Relaxed structures: CuCl2

The crystal structure of CuCl2 was changed from P4/mmm to fluorite or octahedral (1T). The composition was held, and the atoms and the lattice relaxed within each structure's symmetry.

CuCl2 (P-3m1), spin-polarized, unstable to distortion according to a learned potential, relaxed in PBE+D3(BJ) (VASP):
{"group": "P-3m1", "cell": {"a": 3.494, "c": 5.553}, "sites": [["Cl", "2d", "1/3", "2/3", 0.241], ["Cu", "1a", 0, 0, 0]]}
